Crystal record: Ca4IrH5 (Cm)

Ca4IrH5 was derived from Mg4IrH5 (Cm) by replacing Mg by Ca.

Method
r2SCAN: meta-GGA DFT (our DFT code), gave the structure
PBEsol: plane-wave DFT (our DFT code), relaxed for itself

Computing times, on virtual CPUs of a shared AMD EPYC server
Method | k-points | One run
r2SCAN (our DFT code) | 7×7×6 | 1.9 min on 1 CPU
r2SCAN (VASP) | 7×7×6 | not given
PBEsol (our DFT code) | 7×7×6 | 75 s on 1 CPU
SCAN (GPAW) | 7×7×6 | not given
MGGAC (VASP) | 7×7×6 | not given
HSE06 (our DFT code) | 4×4×4 | 71 s on 1 CPU
One run is the wall time to compute the 10-atom cell from scratch, at fixed geometry with those k-points, plus any analysis of its bands, orbitals and charges, which differs between methods.

Properties
Property | Method and value
Formation energy (eV/atom) | r2SCAN gives −0.579, PBEsol gives −0.531
Volume per atom (Å³) | r2SCAN gives 16.21, PBEsol gives 15.72
Bulk modulus (GPa) | PBEsol gives 43
Shear modulus (GPa) | PBEsol gives 30
Debye temperature from elasticity (K) | PBEsol gives 368
Highest TO phonon at Γ (cm⁻¹) | PBEsol gives 1937

It has no band gap in r2SCAN.

Stability
At 0 K, PBEsol finds no imaginary vibration at the zone centre.

Structure
The crystal is monoclinic, Cm (No. 8), with a = 5.021 Å, b = 12.810 Å, c = 5.042 Å, β = 91.4°. Its sites are H 2a (0.733, 0, 0.250), 2a (0.719, 0, 0.740), 2a (0.205, 0, 0.732), 4b (0.463, 0.1820, 0.999); Ca 4b (0.467, 0.3670, 0.998), 4b (0.459, 0.1293, 0.491); Ir 2a (0.961, 0, 0.498).